Orthorhombic V3IrPd2 from first principles

The starting structure is that of TaIr (Pmma), with Ta replaced by V, and the Ir on one of its sites replaced by Pd.

VASP relaxed the atoms and the lattice in PBE, with PBE PAW potentials (V_pv, Pd, Ir), a 520 eV cutoff, Gaussian smearing of 0.1 eV and 2×10×6 k-points along the computed cell's own vectors. The spins are collinear and spin–orbit coupling is left out, so no moment has an orbital part. An atom's moment is the part within a sphere round it, so the atoms' moments needn't add up to the cell's. In a test, a search of spin orders like the one below ended with antiparallel spins for three in four known antiferromagnets, and with parallel ones for seven in eight ferromagnets.

Computing times, on virtual CPUs of a shared Intel Xeon server
Method | k-points | Work | Runs | Total CPU time
PBE (VASP) | 2×10×6 | 1 cell of 12 atoms, relaxed | 6 | 8.5 h
A total includes any relaxation, mostly from another method's geometry, and further runs for band edges, spin states, other properties or references, whose cells and meshes can differ.

The PBE formation energy is against the pure elements, each relaxed by the same method, and has no fitted corrections. In a test on known compounds, such values lay typically 0.05 eV per atom from measured enthalpies, and over 0.18 in one case of ten. It doesn't show whether the crystal is stable against other compounds.

The crystal is orthorhombic (Pmma). Its 12-atom cell in extended XYZ format, in Å:
12
Lattice="13.201 0 0 0 2.7247 0 0 0 4.7146" pbc="T T T"
V 9.901 0 4.672
V 12.014 0 1.57
V 5.413 0 3.144
V 1.187 0 3.144
V 3.3 0 0.043
V 7.788 0 1.57
Pd 12.128 1.362 3.914
Pd 7.674 1.362 3.914
Pd 1.073 1.362 0.8
Pd 5.527 1.362 0.8
Ir 9.901 1.362 2.267
Ir 3.3 1.362 2.448

Spin moments in μB, in the same order of atoms:
PBE: 0.10 0.00 0.00 0.00 0.10 0.00 0.00 0.00 0.00 0.00 0.00 0.00

Net spin moment of the 12-atom cell: PBE gives 0.25 μB
Formation energy: PBE gives −0.303 eV/atom
Volume: PBE gives 14.13 Å³ per atom

In PBE the state given has parallel spins, and no gap or one of under 0.1 eV. Its spins started with sizes of 2.5 μB on V. The crystal was first relaxed from a start with parallel spins, and two other patterns of signs were then tried at that geometry. The first state is the one given. The nearest other had no atom with a moment of 0.1 μB or more, with a net moment of 0.00 μB for this cell, and lay within 1 meV per atom of V of it, above or below. So small a difference leaves the true order open. The relaxation kept the symmetry of the atoms and their starting spins. Any distortions of under 0.02 Å were then averaged out.